Crystal record: HoTb2FeSn2 (Pnma)

The starting structure is that of Tb3NiGe2 (Pnma), with the Tb on one of its sites replaced by Ho, Ni replaced by Fe, and Ge replaced by Sn.

VASP relaxed the atoms and the lattice in PBE, with PBE PAW potentials (Fe_pv, Sn_d, Tb_3, Ho_3), a 520 eV cutoff, Gaussian smearing of 0.1 eV and 2×6×3 k-points along the computed cell's own vectors. The spins are collinear and spin–orbit coupling is left out, so no moment has an orbital part. An atom's moment is the part within a sphere round it, so the atoms' moments needn't add up to the cell's. In a test, such moments on V to Ni lay typically 0.2 to 0.4 μB from measured ordered moments. In a test, a search of spin orders like the one below ended with antiparallel spins for three in four known antiferromagnets, and with parallel ones for seven in eight ferromagnets.

Computing times, on virtual CPUs of a shared server
Method | k-points | Work | Runs | Total CPU time
PBE (VASP) | 2×6×3 | 1 cell of 24 atoms, relaxed | 5 | 14 h
A total includes any relaxation, mostly from another method's geometry, and further runs for band edges, spin states, other properties or references, whose cells and meshes can differ.

The 4f electrons of Tb are frozen in the core, as in Tb³⁺, so no computed moment includes theirs. By Hund's rules the free ion has 9 μB, from spin and orbit together, and a crystal's field can lower that. The 4f electrons of Ho are frozen in the core, as in Ho³⁺, so no computed moment includes theirs. By Hund's rules the free ion has 10 μB, from spin and orbit together, and a crystal's field can lower that. The PBE formation energy is against the pure elements, each relaxed by the same method, and has no fitted corrections. In a test on known compounds, such values lay typically 0.05 eV per atom from measured enthalpies, and over 0.18 in one case of ten. It doesn't show whether the crystal is stable against other compounds.

Property | Method and value
Net spin moment of the 24-atom cell, without the 4f electrons of Tb and Ho | PBE gives 4.22 μB
Formation energy | PBE gives −0.492 eV/atom
Volume | PBE gives 25.68 Å³ per atom

In PBE the state given has parallel spins, and no gap or one of under 0.1 eV. Its spins started with sizes of 3 μB on Fe. The crystal was first relaxed from a start with parallel spins, and two other patterns of signs were then tried at that geometry. The first state is the one given. The nearest other had antiparallel spins that cancel, and lay within 1 meV per atom of Fe of it, above or below. So small a difference leaves the true order open. The relaxation kept the symmetry of the atoms and their starting spins. Any distortions of under 0.02 Å were then averaged out.

The crystal is orthorhombic, Pnma (No. 62), with a = 12.248 Å, b = 4.380 Å, c = 11.491 Å. These and the sites are of the conventional cell, and the computed one has 24 atoms.

Element | Site | Position | Spin moment in PBE, without the 4f electrons of Tb and Ho (μB)
Fe | 4c | 0.1276, 1/4, 0.1319 | 1.80
Sn | 4c | 0.0068, 3/4, 0.1864 | 0.02
Sn | 4c | 0.3103, 1/4, 0.0079 | 0.01
Tb | 4c | 0.3753, 1/4, 0.4472 | −0.18
Tb | 4c | 0.0537, 1/4, 0.3710 | −0.13
Ho | 4c | 0.2372, 1/4, 0.7114 | −0.25